Relaxed structures: Mg3Zn3S4Se2

A uniaxial stress strained Mg3Zn3S4Se2 along [1-100]. Positive strain is tensile. Indices refer to the conventional cell of the ordered crystal (P3m1). The atoms and the rest of the lattice relaxed, so that the only stress is the imposed one.

Mg3Zn3S4Se2 (P3m1), relaxed in HSE06 (VASP):
{"group": "P3m1", "cell": {"a": 3.985, "c": 19.537}, "sites": [["Mg", "1b", "1/3", "2/3", 0.6528], ["Mg", "1c", "2/3", "1/3", 0.1725], ["Mg", "1c", "2/3", "1/3", 0.8353], ["S", "1b", "1/3", "2/3", 0.132], ["S", "1b", "1/3", "2/3", 0.4558], ["S", "1c", "2/3", "1/3", 0.2983], ["S", "1c", "2/3", "1/3", 0.6125], ["Se", "1b", "1/3", "2/3", 0.7845], ["Se", "1c", "2/3", "1/3", 0.9674], ["Zn", "1b", "1/3", "2/3", 0.0119], ["Zn", "1b", "1/3", "2/3", 0.3351], ["Zn", "1c", "2/3", "1/3", 0.492]]}

Mg3Zn3S4Se2 (P3m1), -2% uniaxial strain along [1-100], relaxed in HSE06 (VASP):
{"group": "Cm", "cell": {"a": 6.764, "b": 4.02, "c": 19.617, "beta": 90.01}, "sites": [["Mg", "2a", 0.1648, 0.5, 0.1644], ["Mg", "2a", 0.167, 0.5, 0.8272], ["Mg", "2a", 0.3338, 0, 0.3468], ["S", "2a", 0.1713, 0.5, 0.7019], ["S", "2a", 0.1715, 0.5, 0.3879], ["S", "2a", 0.3293, 0, 0.8683], ["S", "2a", 0.3299, 0, 0.5445], ["Se", "2a", 0.1708, 0.5, 0.0329], ["Se", "2a", 0.3268, 0, 0.2158], ["Zn", "2a", 0.1662, 0.5, 0.5078], ["Zn", "2a", 0.3336, 0, 0.9878], ["Zn", "2a", 0.335, 0, 0.6646]]}

Mg3Zn3S4Se2 (P3m1), -2% uniaxial strain along [1-100], relaxed in PBEsol (VASP):
{"group": "Cm", "cell": {"a": 6.709, "b": 3.988, "c": 19.548, "beta": 90.0}, "sites": [["Mg", "2a", 0.1635, 0.5, 0.1634], ["Mg", "2a", 0.167, 0.5, 0.8262], ["Mg", "2a", 0.3343, 0, 0.3478], ["S", "2a", 0.1721, 0.5, 0.7007], ["S", "2a", 0.1722, 0.5, 0.3901], ["S", "2a", 0.329, 0, 0.8685], ["S", "2a", 0.3298, 0, 0.545], ["Se", "2a", 0.1711, 0.5, 0.0317], ["Se", "2a", 0.3253, 0, 0.2167], ["Zn", "2a", 0.1662, 0.5, 0.509], ["Zn", "2a", 0.3338, 0, 0.9868], ["Zn", "2a", 0.3357, 0, 0.6642]]}

Mg3Zn3S4Se2 (P3m1), -2% uniaxial strain along [1-100], relaxed in r2SCAN (VASP):
{"group": "Cm", "cell": {"a": 6.735, "b": 4.003, "c": 19.574, "beta": 90.01}, "sites": [["Mg", "2a", 0.1651, 0.5, 0.8358], ["Mg", "2a", 0.1668, 0.5, 0.1731], ["Mg", "2a", 0.3345, 0, 0.6529], ["S", "2a", 0.1713, 0.5, 0.2986], ["S", "2a", 0.1722, 0.5, 0.6114], ["S", "2a", 0.329, 0, 0.1313], ["S", "2a", 0.3307, 0, 0.4555], ["Se", "2a", 0.1693, 0.5, 0.9672], ["Se", "2a", 0.3271, 0, 0.7839], ["Zn", "2a", 0.1671, 0.5, 0.4921], ["Zn", "2a", 0.3319, 0, 0.0123], ["Zn", "2a", 0.335, 0, 0.336]]}

Mg3Zn3S4Se2 (P3m1), -1% uniaxial strain along [1-100], relaxed in HSE06 (VASP):
{"group": "Cm", "cell": {"a": 6.833, "b": 4.002, "c": 19.579, "beta": 90.0}, "sites": [["Mg", "2a", 0.1662, 0.5, 0.1645], ["Mg", "2a", 0.1669, 0.5, 0.8273], ["Mg", "2a", 0.3334, 0, 0.347], ["S", "2a", 0.1686, 0.5, 0.7018], ["S", "2a", 0.1689, 0.5, 0.3878], ["S", "2a", 0.3315, 0, 0.8681], ["S", "2a", 0.3318, 0, 0.5444], ["Se", "2a", 0.1684, 0.5, 0.0327], ["Se", "2a", 0.3306, 0, 0.2156], ["Zn", "2a", 0.1666, 0.5, 0.5079], ["Zn", "2a", 0.3332, 0, 0.9879], ["Zn", "2a", 0.3339, 0, 0.6648]]}

Mg3Zn3S4Se2 (P3m1), -1% uniaxial strain along [1-100], relaxed in PBEsol (VASP):
{"group": "Cm", "cell": {"a": 6.777, "b": 3.97, "c": 19.513, "beta": 90.01}, "sites": [["Mg", "2a", 0.1658, 0.5, 0.1636], ["Mg", "2a", 0.1669, 0.5, 0.8263], ["Mg", "2a", 0.3335, 0, 0.348], ["S", "2a", 0.169, 0.5, 0.3899], ["S", "2a", 0.169, 0.5, 0.7006], ["S", "2a", 0.3313, 0, 0.5448], ["S", "2a", 0.3313, 0, 0.8683], ["Se", "2a", 0.1691, 0.5, 0.0315], ["Se", "2a", 0.3301, 0, 0.2165], ["Zn", "2a", 0.166, 0.5, 0.5091], ["Zn", "2a", 0.3338, 0, 0.987], ["Zn", "2a", 0.3343, 0, 0.6643]]}

Mg3Zn3S4Se2 (P3m1), -1% uniaxial strain along [1-100], relaxed in r2SCAN (VASP):
{"group": "Cm", "cell": {"a": 6.804, "b": 3.985, "c": 19.539, "beta": 90.0}, "sites": [["Mg", "2a", 0.1662, 0.5, 0.8356], ["Mg", "2a", 0.1668, 0.5, 0.173], ["Mg", "2a", 0.3337, 0, 0.6527], ["S", "2a", 0.1685, 0.5, 0.2987], ["S", "2a", 0.1692, 0.5, 0.6115], ["S", "2a", 0.3313, 0, 0.1315], ["S", "2a", 0.3319, 0, 0.4556], ["Se", "2a", 0.1683, 0.5, 0.9674], ["Se", "2a", 0.3306, 0, 0.784], ["Zn", "2a", 0.1668, 0.5, 0.492], ["Zn", "2a", 0.3331, 0, 0.0122], ["Zn", "2a", 0.3337, 0, 0.3358]]}

Mg3Zn3S4Se2 (P3m1), +1% uniaxial strain along [1-100], relaxed in HSE06 (VASP):
{"group": "Cm", "cell": {"a": 6.971, "b": 3.969, "c": 19.494, "beta": 90.0}, "sites": [["Mg", "2a", 0.167, 0.5, 0.3474], ["Mg", "2a", 0.3329, 0, 0.1649], ["Mg", "2a", 0.3334, 0, 0.8277], ["S", "2a", 0.1648, 0.5, 0.8678], ["S", "2a", 0.1652, 0.5, 0.5441], ["S", "2a", 0.335, 0, 0.7016], ["S", "2a", 0.3356, 0, 0.3873], ["Se", "2a", 0.1641, 0.5, 0.2153], ["Se", "2a", 0.3351, 0, 0.0325], ["Zn", "2a", 0.1667, 0.5, 0.9882], ["Zn", "2a", 0.1671, 0.5, 0.665], ["Zn", "2a", 0.3331, 0, 0.5081]]}

Mg3Zn3S4Se2 (P3m1), +1% uniaxial strain along [1-100], relaxed in PBEsol (VASP):
{"group": "Cm", "cell": {"a": 6.914, "b": 3.936, "c": 19.426, "beta": 90.0}, "sites": [["Mg", "2a", 0.1671, 0.5, 0.3484], ["Mg", "2a", 0.3327, 0, 0.164], ["Mg", "2a", 0.3334, 0, 0.8268], ["S", "2a", 0.1646, 0.5, 0.868], ["S", "2a", 0.1651, 0.5, 0.5445], ["S", "2a", 0.3353, 0, 0.7003], ["S", "2a", 0.3358, 0, 0.3895], ["Se", "2a", 0.1638, 0.5, 0.2162], ["Se", "2a", 0.3352, 0, 0.0312], ["Zn", "2a", 0.1667, 0.5, 0.9873], ["Zn", "2a", 0.1673, 0.5, 0.6646], ["Zn", "2a", 0.3331, 0, 0.5092]]}

Mg3Zn3S4Se2 (P3m1), +1% uniaxial strain along [1-100], relaxed in r2SCAN (VASP):
{"group": "Cm", "cell": {"a": 6.942, "b": 3.952, "c": 19.463, "beta": 90.0}, "sites": [["Mg", "2a", 0.167, 0.5, 0.3477], ["Mg", "2a", 0.333, 0, 0.1647], ["Mg", "2a", 0.3333, 0, 0.8274], ["S", "2a", 0.1646, 0.5, 0.8681], ["S", "2a", 0.1653, 0.5, 0.5442], ["S", "2a", 0.3349, 0, 0.7011], ["S", "2a", 0.3356, 0, 0.3882], ["Se", "2a", 0.1642, 0.5, 0.2157], ["Se", "2a", 0.3351, 0, 0.0322], ["Zn", "2a", 0.1667, 0.5, 0.9879], ["Zn", "2a", 0.1669, 0.5, 0.6646], ["Zn", "2a", 0.3334, 0, 0.5083]]}

Mg3Zn3S4Se2 (P3m1), +2% uniaxial strain along [1-100], relaxed in HSE06 (VASP):
{"group": "Cm", "cell": {"a": 7.04, "b": 3.955, "c": 19.448, "beta": 90.01}, "sites": [["Mg", "2a", 0.1668, 0.5, 0.3476], ["Mg", "2a", 0.3324, 0, 0.1652], ["Mg", "2a", 0.3337, 0, 0.828], ["S", "2a", 0.1633, 0.5, 0.8677], ["S", "2a", 0.1637, 0.5, 0.5439], ["S", "2a", 0.3371, 0, 0.7015], ["S", "2a", 0.3372, 0, 0.3871], ["Se", "2a", 0.1617, 0.5, 0.2152], ["Se", "2a", 0.3368, 0, 0.0323], ["Zn", "2a", 0.1667, 0.5, 0.9884], ["Zn", "2a", 0.1681, 0.5, 0.6652], ["Zn", "2a", 0.3327, 0, 0.5081]]}

Mg3Zn3S4Se2 (P3m1), +2% uniaxial strain along [1-100], relaxed in PBEsol (VASP):
{"group": "Cm", "cell": {"a": 6.983, "b": 3.921, "c": 19.376, "beta": 90.0}, "sites": [["Mg", "2a", 0.1673, 0.5, 0.3486], ["Mg", "2a", 0.3318, 0, 0.1643], ["Mg", "2a", 0.3335, 0, 0.827], ["S", "2a", 0.1629, 0.5, 0.8678], ["S", "2a", 0.1636, 0.5, 0.5443], ["S", "2a", 0.3374, 0, 0.7002], ["S", "2a", 0.3379, 0, 0.3892], ["Se", "2a", 0.1609, 0.5, 0.216], ["Se", "2a", 0.337, 0, 0.0311], ["Zn", "2a", 0.1669, 0.5, 0.9874], ["Zn", "2a", 0.1682, 0.5, 0.6648], ["Zn", "2a", 0.3327, 0, 0.5093]]}

Mg3Zn3S4Se2 (P3m1), +2% uniaxial strain along [1-100], relaxed in r2SCAN (VASP):
{"group": "Cm", "cell": {"a": 7.01, "b": 3.938, "c": 19.414, "beta": 90.01}, "sites": [["Mg", "2a", 0.1671, 0.5, 0.3479], ["Mg", "2a", 0.3325, 0, 0.1649], ["Mg", "2a", 0.3334, 0, 0.8276], ["S", "2a", 0.163, 0.5, 0.8678], ["S", "2a", 0.1634, 0.5, 0.5441], ["S", "2a", 0.3366, 0, 0.701], ["S", "2a", 0.3376, 0, 0.388], ["Se", "2a", 0.1617, 0.5, 0.2155], ["Se", "2a", 0.3373, 0, 0.032], ["Zn", "2a", 0.1673, 0.5, 0.9879], ["Zn", "2a", 0.1676, 0.5, 0.6648], ["Zn", "2a", 0.3325, 0, 0.5085]]}

Mg3Zn3S4Se2 (P3m1), +2% uniaxial strain along [1-100], other dimensions held, relaxed in HSE06 (VASP):
{"group": "Cm", "cell": {"a": 7.04, "b": 3.985, "c": 19.538, "beta": 90.0}, "sites": [["Mg", "2a", 0.1671, 0.5, 0.3476], ["Mg", "2a", 0.3326, 0, 0.1651], ["Mg", "2a", 0.3334, 0, 0.828], ["S", "2a", 0.164, 0.5, 0.8677], ["S", "2a", 0.1647, 0.5, 0.5439], ["S", "2a", 0.336, 0, 0.7015], ["S", "2a", 0.3364, 0, 0.3872], ["Se", "2a", 0.163, 0.5, 0.2151], ["Se", "2a", 0.3356, 0, 0.0323], ["Zn", "2a", 0.1666, 0.5, 0.9883], ["Zn", "2a", 0.1678, 0.5, 0.6651], ["Zn", "2a", 0.333, 0, 0.5081]]}

Mg3Zn3S4Se2 (P3m1), +2% uniaxial strain along [1-100], other dimensions held, relaxed in PBEsol (VASP):
{"group": "Cm", "cell": {"a": 6.983, "b": 3.952, "c": 19.471, "beta": 90.0}, "sites": [["Mg", "2a", 0.1671, 0.5, 0.3486], ["Mg", "2a", 0.3326, 0, 0.1643], ["Mg", "2a", 0.3334, 0, 0.827], ["S", "2a", 0.1639, 0.5, 0.8679], ["S", "2a", 0.1644, 0.5, 0.5444], ["S", "2a", 0.3361, 0, 0.7003], ["S", "2a", 0.3366, 0, 0.3893], ["Se", "2a", 0.1629, 0.5, 0.216], ["Se", "2a", 0.3358, 0, 0.031], ["Zn", "2a", 0.1667, 0.5, 0.9874], ["Zn", "2a", 0.1678, 0.5, 0.6647], ["Zn", "2a", 0.3328, 0, 0.5092]]}

Mg3Zn3S4Se2 (P3m1), +2% uniaxial strain along [1-100], other dimensions held, relaxed in r2SCAN (VASP):
{"group": "Cm", "cell": {"a": 7.01, "b": 3.968, "c": 19.507, "beta": 90.0}, "sites": [["Mg", "2a", 0.1667, 0.5, 0.3478], ["Mg", "2a", 0.3329, 0, 0.1649], ["Mg", "2a", 0.3334, 0, 0.8277], ["S", "2a", 0.164, 0.5, 0.868], ["S", "2a", 0.165, 0.5, 0.5441], ["S", "2a", 0.3358, 0, 0.7011], ["S", "2a", 0.3361, 0, 0.3879], ["Se", "2a", 0.1633, 0.5, 0.2154], ["Se", "2a", 0.3355, 0, 0.032], ["Zn", "2a", 0.1664, 0.5, 0.9881], ["Zn", "2a", 0.1676, 0.5, 0.6646], ["Zn", "2a", 0.3335, 0, 0.5083]]}
